Relaxed structures: BaMoO3

In BaMoO3, every Mo atom was replaced by Zr, Ta, W or Pb. Each began in the structure of BaMoO3, and the atoms and the lattice relaxed within its symmetry.

BaMoO3 (Pm-3m), relaxed in AM05 (Quantum ESPRESSO):
{"group": "Pm-3m", "cell": {"a": 4.011}, "sites": [["Ba", "1b", 0.5, 0.5, 0.5], ["Mo", "1a", 0, 0, 0], ["O", "3d", 0, 0, 0.5]]}

BaZrO3 (Pm-3m), relaxed in AM05 (Quantum ESPRESSO):
{"group": "Pm-3m", "cell": {"a": 4.192}, "sites": [["Ba", "1b", 0.5, 0.5, 0.5], ["O", "3d", 0, 0, 0.5], ["Zr", "1a", 0, 0, 0]]}

BaTaO3 (Pm-3m), relaxed in AM05 (Quantum ESPRESSO):
{"group": "Pm-3m", "cell": {"a": 4.072}, "sites": [["Ba", "1b", 0.5, 0.5, 0.5], ["O", "3d", 0, 0, 0.5], ["Ta", "1a", 0, 0, 0]]}

BaWO3 (Pm-3m), relaxed in AM05 (Quantum ESPRESSO):
{"group": "Pm-3m", "cell": {"a": 4.02}, "sites": [["Ba", "1b", 0.5, 0.5, 0.5], ["O", "3d", 0, 0, 0.5], ["W", "1a", 0, 0, 0]]}

BaWO3 (Pm-3m), relaxed in r2SCAN+rVV10 (VASP):
{"group": "Pm-3m", "cell": {"a": 4.035}, "sites": [["Ba", "1b", 0.5, 0.5, 0.5], ["O", "3d", 0, 0, 0.5], ["W", "1a", 0, 0, 0]]}

BaPbO3 (Pm-3m), unstable to distortion according to a learned potential, relaxed in AM05 (Quantum ESPRESSO):
{"group": "Pm-3m", "cell": {"a": 4.276}, "sites": [["Ba", "1b", 0.5, 0.5, 0.5], ["O", "3d", 0, 0, 0.5], ["Pb", "1a", 0, 0, 0]]}

BaPbO3 (Pm-3m), unstable to distortion according to a learned potential, relaxed in r2SCAN+rVV10 (VASP):
{"group": "Pm-3m", "cell": {"a": 4.296}, "sites": [["Ba", "1b", 0.5, 0.5, 0.5], ["O", "3d", 0, 0, 0.5], ["Pb", "1a", 0, 0, 0]]}

BaPbO3 (Pm-3m), held on the lattice of BaMoO3, relaxed in r2SCAN (VASP):
{"group": "Pm-3m", "cell": {"a": 4.042}, "sites": [["Ba", "1b", 0.5, 0.5, 0.5], ["O", "3d", 0, 0, 0.5], ["Pb", "1a", 0, 0, 0]]}

BaPbO3 (Pm-3m), held on the lattice of BaMoO3, relaxed in AM05 (Quantum ESPRESSO):
{"group": "Pm-3m", "cell": {"a": 4.011}, "sites": [["Ba", "1b", 0.5, 0.5, 0.5], ["O", "3d", 0, 0, 0.5], ["Pb", "1a", 0, 0, 0]]}

BaPbO3 (Pm-3m), held on the lattice of BaMoO3, relaxed in r2SCAN+rVV10 (VASP):
{"group": "Pm-3m", "cell": {"a": 4.029}, "sites": [["Ba", "1b", 0.5, 0.5, 0.5], ["O", "3d", 0, 0, 0.5], ["Pb", "1a", 0, 0, 0]]}
